Crystal record: ZrPt2Se4Te2 (P3m1)

The starting structure is that of PtSe2 (P-3m1), with 1/3 of the Se replaced by Te and 1/3 of the Pt replaced by Zr in one ordered arrangement.

VASP relaxed the cell in r2SCAN+rVV10, with PBE PAW potentials (Se, Zr_sv, Te, Pt), a 500 eV cutoff, Gaussian smearing of 0.1 eV. That geometry also served for the hybrid HSE06 (VASP). A copy was also relaxed with rev-vdW-DF2 (VASP).

Computing times, on virtual CPUs of a shared Intel Xeon server
Method | k-points | One run
r2SCAN+rVV10 (VASP) | 10×10×2 | 2.9 min on 4 CPUs
rev-vdW-DF2 (VASP) | 10×10×2 | 3.2 min on 8 CPUs
r2SCAN-L (VASP) | 10×10×2 | 3.2 min on 1 CPU
HSE06 (VASP) | 10×10×2 | 12 min on 16 CPUs
One run is the wall time to compute the 9-atom cell from scratch, at fixed geometry with those k-points, plus any analysis of its bands, orbitals and charges, which differs between methods. HSE06 (VASP) takes its exact exchange from every second k-point along each axis.

HSE06 tends to make a metal's bands too wide and its moments too large, so a GGA is often nearer to measurement. The density of states is a broadened average over interpolated bands, and can be 20% or more from the value at the Fermi level itself.

Method | Formation energy (eV/atom) | Volume per atom (Å³) | Density of states at E_F (states/eV per atom)
r2SCAN+rVV10 | −0.717 | 24.04 | 0.18
HSE06 | n/a | n/a | 0.11
rev-vdW-DF2 | −0.616 | 23.63 | 0.25

It has no band gap in r2SCAN+rVV10. It has none in HSE06 either.

Trigonal, P3m1 (No. 156), with a = 3.826 Å, c = 17.068 Å
Se 1b (1/3, 2/3, 0.0942), 1c (2/3, 1/3, 0.5754), 1b (1/3, 2/3, 0.4323), 1b (1/3, 2/3, 0.7220)
Zr 1a (0, 0, 0.0044)
Te 1c (2/3, 1/3, 0.2724), 1c (2/3, 1/3, 0.8944)
Pt 1a (0, 0, 0.3565), 1a (0, 0, 0.6484)